MgZn4SeTe4 (R3m)

This crystal was built from CdZn4SeTe4 (R3m; itself made from ZnTe by substitution) by replacing Cd by Mg.

Method
Our DFT code relaxed the cell in HSE06, with our DFT code's soft PAW datasets, plane waves to 420 eV, Gaussian smearing of 0.02 eV, and energies, forces and stresses corrected to twice the k-points along each axis by r2SCAN's change. A copy was also relaxed with r2SCAN (our DFT code) and the machine-learned potential PET-OMat-S.

Computing times, on virtual CPUs of a shared AMD EPYC server
Method | k-points | One run
HSE06 (our DFT code) | 4×4×4 | 81 s on 4 CPUs
r2SCAN (our DFT code) | 6×6×6 | 2.4 min on 1 CPU
LAK (VASP) | 6×6×6 | not given
TASK (VASP) | 6×6×6 | not given
r2SCANh (our DFT code) | 4×4×4 | 2.8 min on 4 CPUs
PET-OMat-S | n/a | under 1 s on 1 CPU
One run is the wall time to compute the 10-atom cell from scratch, at fixed geometry with those k-points, plus any analysis of its bands, orbitals and charges, which differs between methods. Semilocal runs correct the energies, forces and stresses of HSE06 (our DFT code) and r2SCANh (our DFT code) for a coarse k-mesh, and a single run's time leaves them out.

Spin-orbit coupling is left out of the properties listed below, though the crystal holds Te. The HSE06 k-mesh is coarse, which can put its gap about 0.05 eV off.

Structure
data_MgZn4SeTe4
_symmetry_space_group_name_H-M 'R3m'
_symmetry_Int_Tables_number 160
_cell_length_a 4.322
_cell_length_b 4.322
_cell_length_c 53.222
_cell_angle_alpha 90
_cell_angle_beta 90
_cell_angle_gamma 120
loop_
_atom_site_label
_atom_site_fract_x
_atom_site_fract_y
_atom_site_fract_z
Zn1 0 0 0.695
Zn2 0 0 0.502
Zn3 0 0 0.9021
Zn4 0 0 0.3023
Se1 0 0 0.6486
Mg1 0 0 0.0981
Te1 0 0 0.0456
Te2 0 0 0.4521
Te3 0 0 0.8522
Te4 0 0 0.2523

Stability
At 0 K, HSE06 finds no imaginary vibration at the zone centre.

Properties
Property | HSE06 | r2SCAN | PET-OMat-S
Band gap (eV) | 1.72 | 1.28 | n/a
Formation energy (eV/atom) | −0.725 | −0.685 | −0.576
Volume per atom (Å³) | 28.70 | 28.35 | 29.30
Bulk modulus (GPa) | n/a | n/a | 42
Harmonic-mean electron mass (m_e) | n/a | 0.165 | n/a

In HSE06 the gap is direct. PBEsol in our DFT code disagrees on the band gap, giving 0.76 eV. AM05 in the program VASP disagrees on the band gap, giving 0.79 eV.